Crystal record: Re5Si (Cmmm)

Re5Si was built from Mn5Ga (Cmmm) by replacing Mn by Re, then replacing Ga by Si.

We optimised the atoms and lattice with plane-wave PBEsol in our DFT code, keeping the symmetry. We then ran the hybrid HSE06 (VASP) on the result. For comparison we relaxed it with the machine-learned potential SevenNet-l3i5.

Computing times, on virtual CPUs of a shared AMD EPYC server
Method | k-points | One run
PBEsol (our DFT code) | 10×10×9 | 41 s on 1 CPU
r2SCAN (our DFT code) | 10×10×9 | 26 s on 1 CPU
MS-B86bl (VASP) | 10×10×9 | not given
HSE06 (VASP) | 8×8×8 | not given
SevenNet-l3i5 | n/a | under 1 s on 1 CPU
One run is the wall time to compute the 6-atom cell from scratch, at fixed geometry with those k-points, plus any analysis of its bands, orbitals and charges, which differs between methods. HSE06 (VASP) takes its exact exchange from every second k-point along each axis.

A machine-learned potential finds that this structure, once disturbed, distorts and gains at least 54 meV per atom. HSE06 tends to make a metal's bands too wide and its moments too large, so a GGA is often nearer to measurement. The density of states is a broadened average over interpolated bands, and can be 20% or more from the value at the Fermi level itself.

data_Re5Si
_symmetry_space_group_name_H-M 'Cmmm'
_symmetry_Int_Tables_number 65
_cell_length_a 3.907
_cell_length_b 11.183
_cell_length_c 3.921
_cell_angle_alpha 90
_cell_angle_beta 90
_cell_angle_gamma 90
loop_
_atom_site_label
_atom_site_fract_x
_atom_site_fract_y
_atom_site_fract_z
Re1 0 0 0
Re2 0 0.3342 0
Re3 0 0.1706 0.5
Si1 0 0.5 0.5

At 0 K, PBEsol finds it unstable against strain. In PBEsol it is unstable against its elements.

Formation energy (eV/atom): PBEsol gives 0.118, SevenNet-l3i5 gives 0.104
Volume per atom (Å³): PBEsol gives 14.28, SevenNet-l3i5 gives 14.71
Density of states at E_F (states/eV per atom): PBEsol gives 1.02, HSE06 gives 0.69
Highest phonon at Γ (cm⁻¹): PBEsol gives 285, SevenNet-l3i5 gives 244

It has no band gap in PBEsol, and the states at the Fermi level are mainly Re d. It has none in HSE06 either. The hybrid HSE06 in our DFT code has no result, as it relaxes the parent to another structure.